Crystal record: Rb6PAs (P-6m2)

This crystal was derived from K6PAs (P-6m2; itself made from K3P by substitution) by replacing K by Rb.

Method
The geometry is from PBE (VASP, 450 eV cutoff) under symmetry constraints. Values from the machine-learned potential PET-OMat-S follow a separate relaxation.

Computing times, on virtual CPUs of a shared server
Method | k-points | One run
PBE (VASP) | 7×7×4 | 3.5 min on 1 CPU
PET-OMat-S | n/a | under 1 s on 1 CPU
One run is the wall time to compute the 8-atom cell from scratch, at fixed geometry with those k-points, plus any analysis of its bands, orbitals and charges, which differs between methods.

The density of states is a broadened average over interpolated bands, and can be 20% or more from the value at the Fermi level itself. The orbitals' densities at the program's own Fermi level add up to more than the PBE density of states. Two such values in three are over 10% too low, and some by half. The formation energy's elemental references include orthorhombic P.

Properties
Property | PBE | PET-OMat-S
Formation energy (eV/atom) | −0.209 | −0.204
Volume per atom (Å³) | 43.59 | 43.72
Bulk modulus (GPa) | n/a | 11
Density of states at E_F (states/eV per atom) | 0.09 | n/a

It has no band gap in PBE, and the states at the Fermi level are mainly As p and P p.

Stability
At 0 K, PET-OMat-S finds a vibration that is very soft or unstable.

Structure
The crystal is hexagonal (P-6m2). Its primitive cell in extended XYZ format, in Å:
8
Lattice="6.1149 0 0 -3.0574 5.2956 0 0 0 10.7682" pbc="T T T"
P 3.057 1.765 5.384
Rb 0 3.53 3.557
Rb 3.057 1.765 8.887
Rb 3.057 1.765 1.881
Rb 0 3.53 7.211
Rb 0 0 5.384
Rb 0 0 0
As 0 3.53 0